Relaxed structures: HgCd2STe2

In HgCd2STe2, one Te atom in 8 (next to 1 Cd and 3 Hg) was replaced by I or Bi. All runs used one cell of 24 atoms, in which the atoms and the lattice relaxed.

I substituting for Te (next to 1 Cd and 3 Hg) in HgCd2STe2 (P3m1), 1 in 8, relaxed in r2SCAN (VASP):
{"group": "P3m1", "cell": {"a": 9.0, "c": 11.123}, "sites": [["Cd", "1a", 0, 0, 0.7998], ["Cd", "1b", "1/3", "2/3", 0.5229], ["Cd", "3d", 0.0017, 0.5009, 0.8043], ["Cd", "3d", 0.3309, 0.1655, 0.5244], ["Hg", "1c", "2/3", "1/3", 0.1846], ["Hg", "3d", 0.1872, 0.3745, 0.1745], ["I", "1a", 0, 0, 0.0672], ["S", "1b", "1/3", "2/3", 0.7516], ["S", "3d", 0.3315, 0.1658, 0.7532], ["Te", "1c", "2/3", "1/3", 0.4339], ["Te", "3d", 0.1664, 0.3328, 0.4256], ["Te", "3d", 0.5056, 0.0113, 0.0648]]}

I substituting for Te (next to 1 Cd and 3 Hg) in HgCd2STe2 (P3m1), 1 in 8, relaxed in PBE (Quantum ESPRESSO):
{"group": "P3m1", "cell": {"a": 9.099, "c": 11.253}, "sites": [["Cd", "1a", 0, 0, 0.7991], ["Cd", "1b", "1/3", "2/3", 0.5226], ["Cd", "3d", 0.0023, 0.5011, 0.8052], ["Cd", "3d", 0.3314, 0.1657, 0.5245], ["Hg", "1c", "2/3", "1/3", 0.1836], ["Hg", "3d", 0.1855, 0.3711, 0.1745], ["I", "1a", 0, 0, 0.0662], ["S", "1b", "1/3", "2/3", 0.7506], ["S", "3d", 0.3316, 0.1658, 0.7526], ["Te", "1c", "2/3", "1/3", 0.4333], ["Te", "3d", 0.1663, 0.3326, 0.4261], ["Te", "3d", 0.5053, 0.0106, 0.0652]]}

Bi substituting for Te (next to 1 Cd and 3 Hg) in HgCd2STe2 (P3m1), 1 in 8, spin-polarized, relaxed in r2SCAN (VASP):
{"group": "P3m1", "cell": {"a": 8.922, "c": 11.139}, "sites": [["Bi", "1a", 0, 0, 0.0565], ["Cd", "1a", 0, 0, 0.7965], ["Cd", "1b", "1/3", "2/3", 0.5282], ["Cd", "3d", 0.3441, 0.1721, 0.5212], ["Cd", "3d", 0.5001, 0.0002, 0.8149], ["Hg", "1c", "2/3", "1/3", 0.1474], ["Hg", "3d", 0.159, 0.3179, 0.1798], ["S", "1b", "1/3", "2/3", 0.7561], ["S", "3d", 0.3384, 0.1692, 0.75], ["Te", "1c", "2/3", "1/3", 0.4094], ["Te", "3d", 0.0102, 0.5051, 0.0721], ["Te", "3d", 0.1668, 0.3337, 0.4306]]}

Bi substituting for Te (next to 1 Cd and 3 Hg) in HgCd2STe2 (P3m1), 1 in 8, spin-polarized, relaxed in PBE (Quantum ESPRESSO):
{"group": "P3m1", "cell": {"a": 9.024, "c": 11.267}, "sites": [["Bi", "1a", 0, 0, 0.058], ["Cd", "1a", 0, 0, 0.7989], ["Cd", "1b", "1/3", "2/3", 0.5288], ["Cd", "3d", 0.3425, 0.1712, 0.5213], ["Cd", "3d", 0.5004, 0.0009, 0.8143], ["Hg", "1c", "2/3", "1/3", 0.1509], ["Hg", "3d", 0.1599, 0.3198, 0.179], ["S", "1b", "1/3", "2/3", 0.7558], ["S", "3d", 0.338, 0.169, 0.7494], ["Te", "1c", "2/3", "1/3", 0.4117], ["Te", "3d", 0.009, 0.5045, 0.0712], ["Te", "3d", 0.1671, 0.3343, 0.4302]]}
